Li2SnWO6 (R3)

Li2SnWO6 was built from Li2TiWO6 (R3; itself made from LiNbO3 by substitution) by replacing Ti by Sn.

Structure relaxed by PBE in the program Quantum ESPRESSO. Also run on that structure: the hybrid HSEsol (VASP). Relaxed separately: the machine-learned potential PET-OMat-S.

Computing times, on virtual CPUs of a shared server
Method | k-points | One run
PBE (Quantum ESPRESSO) | 6×6×6 | 1.9 min on 4 CPUs
mBJ (VASP) | 6×6×6 | not given
HSEsol (VASP) | 3×3×3 | not given
PET-OMat-S | n/a | under 1 s on 1 CPU
One run is the wall time to compute the 10-atom cell from scratch, at fixed geometry with those k-points, plus any analysis of its bands, orbitals and charges, which differs between methods.

The HSEsol k-mesh misses a band edge, which was reached by a step of 0.51 eV along the PBE bands. Spin-orbit coupling is left out of the properties listed below, though the crystal holds W. In PBE, the valence edge lies off the points of symmetry and was only roughly located, which at times puts the hole mass 10% or more off.

The crystal is trigonal (R3). Its primitive cell in fractional coordinates:
a, b, c = 5.492, 5.492, 5.492 Å; α, β, γ = 56.32°, 56.32°, 56.32°
Li 0.7272 0.7272 0.7272
Li 0.2207 0.2207 0.2207
O 0.262 0.6452 0.8986
O 0.6452 0.8986 0.262
O 0.8986 0.262 0.6452
O 0.3825 0.1172 0.7894
O 0.7894 0.3825 0.1172
O 0.1172 0.7894 0.3825
Sn 0.5056 0.5056 0.5056
W 0.0079 0.0079 0.0079

Li has 6 O at 1.97 to 2.40 Å; Sn has 6 O at 2.04 to 2.13 Å; W has 6 O at 1.89 to 1.97 Å.

At 0 K, PET-OMat-S finds no imaginary vibration in a supercell of 80 atoms.

Property | Method and value
Band gap (eV) | PBE gives 2.67, HSEsol gives 3.90
Formation energy (eV/atom) | PBE gives −1.987
Volume per atom (Å³) | PBE gives 10.72, PET-OMat-S gives 10.86
Bulk modulus (GPa) | PET-OMat-S gives 130
Harmonic-mean electron mass (m_e) | PBE gives 0.740
Harmonic-mean hole mass (m_e) | PBE gives 3.58

In PBE the gap is indirect; the valence edge is mainly O p; the conduction edge is mainly W d, Sn s and O p. In VASP, PBE gives a harmonic-mean hole mass of 2.93 m_e.